Relaxed structures: Hf2Ta2C3

One point defect at a time was put into Hf2Ta2C3: Ta-on-Hf antisite; C interstitial; Hf interstitial. The perfect cell has 35 atoms. Its lattice was held, and the atoms relaxed.

Hf2Ta2C3 (P-1), relaxed in r2SCAN:
{"group": "P-1", "cell": {"a": 3.226, "b": 5.486, "c": 5.643, "alpha": 76.86, "beta": 73.39, "gamma": 90.0}, "sites": [["C", "1a", 0, 0, 0], ["C", "2i", 0.2506, 0.7482, 0.4988], ["Hf", "2i", 0.3797, 0.1383, 0.2406], ["Ta", "2i", 0.1381, 0.3565, 0.7242]]}

Hf2Ta2C3 (started in P-1), relaxed in PBEsol (doubtful: it relaxed to a cell whose proportions differ from the given one's by over 8%):
{"group": "C2/m", "cell": {"a": 10.732, "b": 3.206, "c": 5.455, "beta": 103.36}, "sites": [["C", "2a", 0, 0, 0], ["C", "4i", 0.2492, 0.5, 0.252], ["Hf", "4i", 0.1206, 0.5, 0.8636], ["Ta", "4i", 0.1374, 0, 0.3578]]}

A neutral Ta-on-Hf antisite in Hf2Ta2C3 (P-1), 35-atom cell, relaxed in r2SCAN:
35
Lattice="-5.4074 4.8388 0.0144 -4.1204 -4.8388 -5.3189 -1.287 -6.4518 5.3334" pbc="T T T"
Hf -5.6 -3.22 -4.578
C -7.128 -1.587 -3.985
Ta -8.483 -3.209 -3.409
Ta -8.488 0.002 -3.412
Ta -6.439 -4.836 -1.887
Ta -6.415 -1.6 -1.888
Ta -6.424 1.605 -1.891
C -7.776 -6.446 -1.293
C -7.774 -3.218 -1.322
C -2.372 -1.622 -1.332
C -7.772 0 -1.324
Hf -3.925 -6.45 -0.731
Hf -9.346 -4.822 -0.716
Hf -3.929 -3.237 -0.718
Hf -3.917 -0.006 -0.707
C -5.428 -8.038 0.024
C -10.812 -6.449 0.03
C -5.429 -4.864 0.025
C -5.403 -1.616 0.024
C -5.403 1.612 0.016
Ta -6.921 -6.45 0.7
Hf -1.482 -1.617 0.742
Hf -6.892 -3.231 0.753
Hf -6.889 0.001 0.762
C -3.039 -6.455 1.346
C -8.424 -4.854 1.348
C -3.045 -3.236 1.352
C -3.032 0.001 1.352
Ta -4.382 -8.064 1.915
Ta -4.397 -4.859 1.922
Ta -4.38 -1.616 1.93
Ta -2.318 -6.454 3.435
Ta -2.322 -3.228 3.432
C -3.66 -4.841 4.002
Hf -5.216 -3.228 4.604

A neutral Ta-on-Hf antisite in Hf2Ta2C3 (P-1), 35-atom cell, relaxed in PBEsol (doubtful: it relaxed to a cell whose proportions differ from the given one's by over 8%):
35
Lattice="-5.3661 4.8084 -0.0014 -4.1045 -4.8084 -5.3088 -1.2616 -6.4112 5.3074" pbc="T T T"
Hf -5.572 -3.2 -4.585
C -7.088 -1.578 -3.987
Ta -8.434 -3.189 -3.414
Ta -8.44 0.002 -3.416
Ta -6.389 -4.805 -1.905
Ta -6.367 -1.59 -1.906
Ta -6.375 1.594 -1.908
C -7.719 -6.405 -1.314
C -7.716 -3.197 -1.341
C -2.355 -1.612 -1.336
C -7.715 -0.001 -1.342
Hf -3.897 -6.409 -0.729
Hf -9.275 -4.792 -0.73
Hf -3.901 -3.217 -0.718
Hf -3.888 -0.006 -0.709
C -5.364 -11.217 0
C -5.387 -7.987 0.008
C -5.388 -4.833 0.01
C -5.362 -1.606 0.007
C -5.362 1.602 0
Ta -6.864 -6.408 0.67
Hf -6.839 -3.21 0.721
Hf -1.47 -1.607 0.725
Hf -6.835 0 0.728
C -3.014 -6.414 1.333
C -8.359 -4.823 1.32
C -3.02 -3.216 1.34
C -3.008 0 1.339
Ta -4.348 -8.015 1.901
Ta -4.363 -4.827 1.908
Ta -4.347 -1.605 1.915
Ta -2.284 -6.414 3.408
Ta -2.289 -3.207 3.405
C -3.618 -4.81 3.973
Hf -5.161 -3.206 4.579

A neutral C interstitial in Hf2Ta2C3 (P-1), 35-atom cell, relaxed in r2SCAN:
{"group": "P-1", "cell": {"a": 7.256, "b": 8.288, "c": 8.469, "alpha": 83.33, "beta": 66.83, "gamma": 88.85}, "sites": [["C", "1b", 0, 0, 0.5], ["C", "1h", 0.5, 0.5, 0.5], ["C", "2i", 0.049, 0.5444, 0.8051], ["C", "2i", 0.0989, 0.1005, 0.0991], ["C", "2i", 0.1533, 0.649, 0.3996], ["C", "2i", 0.2472, 0.7499, 0.0017], ["C", "2i", 0.2998, 0.3031, 0.2975], ["C", "2i", 0.3541, 0.8479, 0.5983], ["C", "2i", 0.4423, 0.952, 0.2048], ["Hf", "2i", 0.0259, 0.7753, 0.6498], ["Hf", "2i", 0.1782, 0.4185, 0.554], ["Hf", "2i", 0.2283, 0.9793, 0.8469], ["Hf", "2i", 0.379, 0.6173, 0.7542], ["Hf", "2i", 0.4268, 0.1844, 0.0417], ["Ta", "2i", 0.0497, 0.3236, 0.9678], ["Ta", "2i", 0.1377, 0.8824, 0.2493], ["Ta", "2i", 0.2484, 0.5295, 0.1684], ["Ta", "2i", 0.3304, 0.0711, 0.4382], ["Ta", "2i", 0.4538, 0.7265, 0.3688]]}

A neutral C interstitial in Hf2Ta2C3 (P-1), 35-atom cell, relaxed in PBEsol (doubtful: it relaxed to a cell whose proportions differ from the given one's by over 8%):
{"group": "P-1", "cell": {"a": 7.205, "b": 8.255, "c": 8.418, "alpha": 83.53, "beta": 66.62, "gamma": 88.95}, "sites": [["C", "1b", 0, 0, 0.5], ["C", "1h", 0.5, 0.5, 0.5], ["C", "2i", 0.0486, 0.5448, 0.8054], ["C", "2i", 0.099, 0.1004, 0.0989], ["C", "2i", 0.1536, 0.649, 0.3993], ["C", "2i", 0.2466, 0.7501, 0.0022], ["C", "2i", 0.2997, 0.3029, 0.2977], ["C", "2i", 0.3545, 0.848, 0.5982], ["C", "2i", 0.4427, 0.9517, 0.2045], ["Hf", "2i", 0.0256, 0.7755, 0.6501], ["Hf", "2i", 0.1781, 0.4192, 0.5534], ["Hf", "2i", 0.2281, 0.9789, 0.8473], ["Hf", "2i", 0.3789, 0.6184, 0.7536], ["Hf", "2i", 0.4268, 0.1832, 0.0425], ["Ta", "2i", 0.051, 0.3237, 0.9669], ["Ta", "2i", 0.1374, 0.8817, 0.2493], ["Ta", "2i", 0.2494, 0.5292, 0.1674], ["Ta", "2i", 0.3299, 0.0709, 0.4387], ["Ta", "2i", 0.4549, 0.7265, 0.3677]]}

A neutral Hf interstitial in Hf2Ta2C3 (P-1), 35-atom cell, relaxed in r2SCAN:
{"group": "P-1", "cell": {"a": 7.256, "b": 8.288, "c": 8.469, "alpha": 83.33, "beta": 66.83, "gamma": 88.85}, "sites": [["C", "1a", 0, 0, 0], ["C", "2i", 0.0543, 0.5522, 0.2957], ["C", "2i", 0.1458, 0.6451, 0.9041], ["C", "2i", 0.2008, 0.1969, 0.206], ["C", "2i", 0.25, 0.7576, 0.4945], ["C", "2i", 0.3568, 0.841, 0.0833], ["C", "2i", 0.4008, 0.4017, 0.4009], ["C", "2i", 0.4285, 0.9442, 0.6992], ["Hf", "1b", 0, 0, 0.5], ["Hf", "2i", 0.0782, 0.3311, 0.4516], ["Hf", "2i", 0.1234, 0.8709, 0.7564], ["Hf", "2i", 0.2762, 0.5175, 0.6541], ["Hf", "2i", 0.3094, 0.0896, 0.9474], ["Hf", "2i", 0.4742, 0.7057, 0.856], ["Ta", "2i", 0.0537, 0.7754, 0.1352], ["Ta", "2i", 0.1517, 0.4261, 0.0676], ["Ta", "2i", 0.3165, 0.971, 0.2866], ["Ta", "2i", 0.3569, 0.626, 0.2649], ["Ta", "2i", 0.4443, 0.1753, 0.5291]]}

A neutral Hf interstitial in Hf2Ta2C3 (P-1), 35-atom cell, relaxed in PBEsol (doubtful: it relaxed to a cell whose proportions differ from the given one's by over 8%):
{"group": "P-1", "cell": {"a": 7.205, "b": 8.255, "c": 8.418, "alpha": 83.53, "beta": 66.62, "gamma": 88.95}, "sites": [["C", "1a", 0, 0, 0], ["C", "2i", 0.0551, 0.552, 0.2952], ["C", "2i", 0.1451, 0.6452, 0.9044], ["C", "2i", 0.201, 0.1968, 0.2068], ["C", "2i", 0.2511, 0.7576, 0.4933], ["C", "2i", 0.3577, 0.8405, 0.0823], ["C", "2i", 0.4006, 0.4018, 0.4014], ["C", "2i", 0.4276, 0.9441, 0.6994], ["Hf", "1b", 0, 0, 0.5], ["Hf", "2i", 0.0779, 0.3311, 0.4519], ["Hf", "2i", 0.1221, 0.8707, 0.7564], ["Hf", "2i", 0.2759, 0.5191, 0.653], ["Hf", "2i", 0.3093, 0.0886, 0.9485], ["Hf", "2i", 0.4742, 0.7069, 0.8537], ["Ta", "2i", 0.0528, 0.7754, 0.1357], ["Ta", "2i", 0.1529, 0.4258, 0.0669], ["Ta", "2i", 0.3174, 0.9704, 0.286], ["Ta", "2i", 0.358, 0.6256, 0.2634], ["Ta", "2i", 0.4427, 0.1746, 0.5303]]}
